Crystal record: TaNiGa (P-62m)

This crystal was modelled from TaNiGa (F-43m) by relaxing it anew from a structure of space group P-62m.

r2SCAN: meta-GGA DFT (VASP), gave the structure
HSE06: hybrid DFT (VASP), at the r2SCAN geometry
LDA: plane-wave DFT (GPAW), at the r2SCAN geometry

Computing times, on virtual CPUs of a shared Intel Xeon server
Method | k-points | One run
r2SCAN (VASP) | 6×6×9 | not given
r2SCAN (GPAW) | 6×6×9 | 13 min on 8 CPUs
LDA (GPAW) | 6×6×9 | 3.7 min on 2 CPUs
rSCAN (VASP) | 6×6×9 | not given
HSE06 (VASP) | 6×6×8 | not given
One run is the wall time to compute the 9-atom cell from scratch, at fixed geometry with those k-points, plus any analysis of its bands, orbitals and charges, which differs between methods. HSE06 (VASP) takes its exact exchange from every second k-point along each axis.

The properties listed below are for a state with no moment on Ni. HSE06 tends to make a metal's bands too wide and its moments too large, so a GGA is often nearer to measurement. The density of states is a broadened average over interpolated bands, and can be 20% or more from the value at the Fermi level itself.

The crystal is hexagonal (P-62m). Its primitive cell in POSCAR format:
TaNiGa
1.0
6.2938 0 0
-3.1469 5.4506 0
0 0 3.6895
Ni Ga Ta
3 3 3
Direct
0 0 0
0.3333 0.6667 0.5
0.6667 0.3333 0.5
0.7462 0 0.5
0.2538 0.2538 0.5
0 0.7462 0.5
0.4139 0 0
0.5861 0.5861 0
0 0.4139 0

Property | Method and value
Formation energy (eV/atom) | r2SCAN gives −0.354
Volume per atom (Å³) | r2SCAN gives 14.06
Density of states at E_F (states/eV per atom) | r2SCAN gives 0.42, HSE06 gives 0.23, LDA gives 0.49

It has no band gap in r2SCAN, and the states at the Fermi level are mainly Ta d and Ni d. It has none in HSE06 either. The machine-learned potential SevenNet-l3i5 has no result, as it relaxes the crystal to another structure.

A sample of this composition has been made, with a cell that fits P63/mmc (Heletta et al., 2019).

In r2SCAN another structure, of space group F-43m, lies 37 meV/atom lower.